Relaxed structures: WSeTe

One point defect at a time was put into WSeTe: W-on-Se antisite; Te vacancy. The perfect cell has 24 atoms. Its lattice was held, and the atoms relaxed.

WSeTe (P-6m2), relaxed in rev-vdW-DF2 (VASP):
{"group": "P-6m2", "cell": {"a": 3.415, "c": 13.617}, "sites": [["Se", "2g", 0, 0, 0.379], ["Te", "2h", "1/3", "2/3", 0.1375], ["W", "1a", 0, 0, 0], ["W", "1d", "1/3", "2/3", 0.5]]}

A neutral W-on-Se antisite in WSeTe (P-6m2), 24-atom cell, relaxed in rev-vdW-DF2 (VASP):
{"group": "P3m1", "cell": {"a": 6.83, "c": 13.617}, "sites": [["Se", "1b", "1/3", "2/3", 0.3757], ["Se", "3d", 0.3319, 0.1659, 0.6253], ["Se", "3d", 0.3329, 0.1665, 0.3852], ["Te", "1a", 0, 0, 0.1323], ["Te", "1a", 0, 0, 0.8554], ["Te", "3d", 0.0032, 0.5016, 0.8564], ["Te", "3d", 0.5008, 0.0016, 0.1318], ["W", "1a", 0, 0, 0.5045], ["W", "1b", "1/3", "2/3", 0.6361], ["W", "1b", "1/3", "2/3", 0.9955], ["W", "3d", 0.024, 0.512, 0.508], ["W", "3d", 0.3313, 0.1657, 0.9935]]}

A neutral Te vacancy in WSeTe (P-6m2), 24-atom cell, relaxed in rev-vdW-DF2 (VASP):
{"group": "P3m1", "cell": {"a": 6.83, "c": 13.617}, "sites": [["Se", "1b", "1/3", "2/3", 0.3772], ["Se", "1b", "1/3", "2/3", 0.6195], ["Se", "3d", 0.3321, 0.1661, 0.3775], ["Se", "3d", 0.3346, 0.1673, 0.6194], ["Te", "1a", 0, 0, 0.8483], ["Te", "3d", 0.5005, 0.001, 0.1369], ["Te", "3d", 0.504, 0.008, 0.8707], ["W", "1a", 0, 0, 0.4991], ["W", "1b", "1/3", "2/3", 0.0027], ["W", "3d", 0.0002, 0.5001, 0.4982], ["W", "3d", 0.2951, 0.1476, 0.0013]]}
